Relaxed structures: Sr2Au4AgGa3

In Sr2Au4AgGa3, one Ga atom in 9 (4-fold site) was replaced by Zn or Sn. All runs used one cell of 30 atoms, in which the atoms and the lattice relaxed.

Sr2Au4AgGa3 (C222), relaxed in r2SCAN:
{"group": "C222", "cell": {"a": 6.374, "b": 6.414, "c": 10.709}, "sites": [["Ag", "2a", 0, 0, 0], ["Au", "2c", 0, 0.5, 0.5], ["Au", "2d", 0, 0, 0.5], ["Au", "4k", 0.25, 0.25, 0.143], ["Ga", "2b", 0, 0.5, 0], ["Ga", "4k", 0.25, 0.25, 0.3797], ["Sr", "4k", 0.25, 0.25, 0.7488]]}

Sr2Au4AgGa3 (C222), relaxed in PBEsol:
{"group": "C222", "cell": {"a": 6.289, "b": 6.325, "c": 10.729}, "sites": [["Ag", "2a", 0, 0, 0], ["Au", "2c", 0, 0.5, 0.5], ["Au", "2d", 0, 0, 0.5], ["Au", "4k", 0.25, 0.25, 0.1433], ["Ga", "2b", 0, 0.5, 0], ["Ga", "4k", 0.25, 0.25, 0.3778], ["Sr", "4k", 0.25, 0.25, 0.7493]]}

Zn substituting for Ga (4-fold site) in Sr2Au4AgGa3 (C222), 1 in 9, relaxed in r2SCAN:
{"group": "C222", "cell": {"a": 6.382, "b": 19.029, "c": 10.796}, "sites": [["Ag", "2a", 0, 0, 0], ["Ag", "4g", 0, 0.341, 0], ["Au", "2c", 0, 0.5, 0.5], ["Au", "2d", 0, 0, 0.5], ["Au", "4h", 0, 0.1703, 0.5], ["Au", "4h", 0, 0.329, 0.5], ["Au", "4k", 0.25, 0.25, 0.1326], ["Au", "8l", 0.2446, 0.0822, 0.8502], ["Ga", "4g", 0, 0.1629, 0], ["Ga", "4k", 0.25, 0.25, 0.3697], ["Ga", "8l", 0.2493, 0.4145, 0.6159], ["Sr", "4k", 0.25, 0.25, 0.7542], ["Sr", "8l", 0.2484, 0.4167, 0.2549], ["Zn", "2b", 0, 0.5, 0]]}

Zn substituting for Ga (4-fold site) in Sr2Au4AgGa3 (C222), 1 in 9, relaxed in PBEsol:
{"group": "C222", "cell": {"a": 6.259, "b": 18.806, "c": 10.843}, "sites": [["Ag", "2a", 0, 0, 0], ["Ag", "4g", 0, 0.3423, 0], ["Au", "2c", 0, 0.5, 0.5], ["Au", "2d", 0, 0, 0.5], ["Au", "4h", 0, 0.1713, 0.5], ["Au", "4h", 0, 0.3282, 0.5], ["Au", "4k", 0.25, 0.25, 0.1306], ["Au", "8l", 0.2449, 0.0814, 0.8488], ["Ga", "4g", 0, 0.1615, 0], ["Ga", "4k", 0.25, 0.25, 0.3651], ["Ga", "8l", 0.2497, 0.4139, 0.6174], ["Sr", "4k", 0.25, 0.25, 0.7574], ["Sr", "8l", 0.248, 0.4167, 0.2547], ["Zn", "2b", 0, 0.5, 0]]}

Sn substituting for Ga (4-fold site) in Sr2Au4AgGa3 (C222), 1 in 9, relaxed in r2SCAN:
{"group": "C222", "cell": {"a": 6.418, "b": 19.299, "c": 10.708}, "sites": [["Ag", "2a", 0, 0, 0], ["Ag", "4g", 0, 0.3397, 0], ["Au", "2c", 0, 0.5, 0.5], ["Au", "2d", 0, 0, 0.5], ["Au", "4h", 0, 0.1721, 0.5], ["Au", "4h", 0, 0.3279, 0.5], ["Au", "4k", 0.25, 0.25, 0.1314], ["Au", "8l", 0.2339, 0.0858, 0.8481], ["Ga", "4g", 0, 0.1645, 0], ["Ga", "4k", 0.25, 0.25, 0.3685], ["Ga", "8l", 0.2494, 0.0865, 0.6126], ["Sn", "2b", 0, 0.5, 0], ["Sr", "4k", 0.25, 0.25, 0.7558], ["Sr", "8l", 0.2492, 0.4163, 0.2575]]}

Sn substituting for Ga (4-fold site) in Sr2Au4AgGa3 (C222), 1 in 9, relaxed in PBEsol:
{"group": "C222", "cell": {"a": 6.327, "b": 19.066, "c": 10.719}, "sites": [["Ag", "2a", 0, 0, 0], ["Ag", "4g", 0, 0.341, 0], ["Au", "2c", 0, 0.5, 0.5], ["Au", "2d", 0, 0, 0.5], ["Au", "4h", 0, 0.173, 0.5], ["Au", "4h", 0, 0.3271, 0.5], ["Au", "4k", 0.25, 0.25, 0.1292], ["Au", "8l", 0.2346, 0.0849, 0.8465], ["Ga", "4g", 0, 0.1628, 0], ["Ga", "4k", 0.25, 0.25, 0.3647], ["Ga", "8l", 0.2492, 0.087, 0.613], ["Sn", "2b", 0, 0.5, 0], ["Sr", "4k", 0.25, 0.25, 0.7582], ["Sr", "8l", 0.2487, 0.4164, 0.2578]]}
